Crystal record: CaIn2Bi2 (P63/mmc)

The starting structure is a calculated one, made by putting other elements into a structure from the Materials Project or the Crystallography Open Database and relaxing it with the learned potential PET-OMat.

Method
The geometry is from r2SCAN (our DFT code, 500 eV cutoff) under symmetry constraints. Values from PBEsol (our DFT code) and the machine-learned potential PET-OMAD-S follow a separate relaxation.

Computing times, on virtual CPUs of a shared AMD EPYC server
Method | k-points | One run
r2SCAN (our DFT code) | 7×7×2 | 56 s on 1 CPU
r2SCAN (VASP) | 7×7×2 | not given
PBEsol (our DFT code) | 7×7×2 | 31 s on 1 CPU
r2SCAN+D3(BJ) (our DFT code) | 7×7×2 | 30 s on 1 CPU
HSE06 (VASP) | 4×4×1 | not given
PET-OMAD-S | n/a | under 1 s on 1 CPU
One run is the wall time to compute the 10-atom cell from scratch, at fixed geometry with those k-points, plus any analysis of its bands, orbitals and charges, which differs between methods. Semilocal runs correct the energies, forces and stresses of HSE06 (VASP) for a coarse k-mesh, and a single run's time leaves them out.

Properties
Property | Method and value
Formation energy (eV/atom) | r2SCAN gives −0.433, PBEsol gives −0.297, PET-OMAD-S gives −0.298
Volume per atom (Å³) | r2SCAN gives 34.36, PBEsol gives 33.62, PET-OMAD-S gives 33.56
Bulk modulus (GPa) | PBEsol gives 36, PET-OMAD-S gives 35
Shear modulus (GPa) | PBEsol gives 17, PET-OMAD-S gives 15
Debye temperature from elasticity (K) | PBEsol gives 164, PET-OMAD-S gives 152
Highest TO phonon at Γ (cm⁻¹) | PBEsol gives 176, PET-OMAD-S gives 171

It has no band gap in r2SCAN. It has none in HSE06 either. r2SCAN-L in the program VASP has no result, as it failed a test of convergence.

Stability
At 0 K, PBEsol finds no imaginary vibration at the zone centre, though PET-OMAD-S finds a vibration that is very soft or unstable.

Structure
The crystal is hexagonal (P63/mmc). Its primitive cell in POSCAR format:
CaIn2Bi2
1.0
4.6059 0 0
-2.303 3.9889 0
0 0 18.7037
Ca In Bi
2 4 4
Direct
0 0 0
0 0 0.5
0.3333 0.6667 0.1748
0.6667 0.3333 0.8252
0.6667 0.3333 0.6748
0.3333 0.6667 0.3252
0.3333 0.6667 0.6048
0.6667 0.3333 0.3952
0.6667 0.3333 0.1048
0.3333 0.6667 0.8952